Crystal record: Sb2Te3 (I41md)

Sb2Te3 was built from In2Te3 (I41md) by replacing In by Sb.

How was it computed?
VASP relaxed the cell in PBEsol, with PBE PAW potentials (Sb, Te), a 450 eV cutoff, Gaussian smearing of 0.1 eV. A copy was also relaxed with r2SCAN (VASP).

Computing times, on virtual CPUs of a shared Intel Xeon server
Method | k-points | One run
PBEsol (VASP) | 6×6×6 | 3.1 min on 1 CPU
r2SCAN (VASP) | 6×6×6 | 2.3 min on 8 CPUs
v2-sregTM (VASP) | 6×6×6 | 4 min on 2 CPUs
One run is the wall time to compute the 10-atom cell from scratch, at fixed geometry with those k-points, plus any analysis of its bands, orbitals and charges, which differs between methods.

An atom moved by 0.8 Å as the cell relaxed, so its bonds may not be those that it was built with. A machine-learned potential finds that this structure, once disturbed, distorts and gains at least 96 meV per atom. Spin-orbit coupling is left out of the properties listed below, though the crystal holds Sb and Te. Optical values are for the mean permittivity over polarisations, from direct transitions, broadened by 0.1 eV or more, and lack excitons, local fields and phonons. They have a k-mesh of their own, which can leave them a few per cent off. The onset of absorption is not the band gap. In tests on known crystals, it was typically 23% too low in PBEsol and 8% too low in r2SCAN. A review of the runs doubts the band gap, volume per atom and onset of strong absorption (10 per μm) from r2SCAN (VASP), as this method may have relaxed the cell to another structure than the given one.

What does the calculation predict?
Method | Band gap (eV) | Formation energy (eV/atom) | Volume per atom (Å³) | Onset of strong absorption (10 per μm), in eV
PBEsol | 0.00 | 0.110 | 33.63 | n/a
r2SCAN | 0.78 | 0.058 | 41.06 | 1.35

It has no band gap in PBEsol, and the states at the Fermi level are mainly Te p.

What has been measured?
A sample of this composition has been made, with a cell that fits R-3m (Das et al., 2016).

What is known of its stability?
At 0 K, PBEsol finds it unstable, with imaginary vibration at the zone centre (down to 47i cm⁻¹). In PBEsol it is unstable against its elements.

Where are the atoms?
The crystal is tetragonal (I41md). Its primitive cell in JSON:
{"lattice_angstrom": [[-3.6172, 3.6172, 6.4267], [3.6172, -3.6172, 6.4267], [3.6172, 3.6172, -6.4267]], "species": ["Sb", "Sb", "Sb", "Sb", "Te", "Te", "Te", "Te", "Te", "Te"], "fractional": [[0.2918, 0.0057, 0.2862], [0.7557, 0.9695, 0.2138], [0.7195, 0.0057, 0.7138], [0.7557, 0.5418, 0.7862], [0.5501, 0.5501, 0.0], [0.3001, 0.8001, 0.5], [0.4738, 0.2485, 0.2253], [0.9985, 0.2732, 0.2747], [0.0232, 0.2485, 0.7747], [0.9985, 0.7238, 0.7253]]}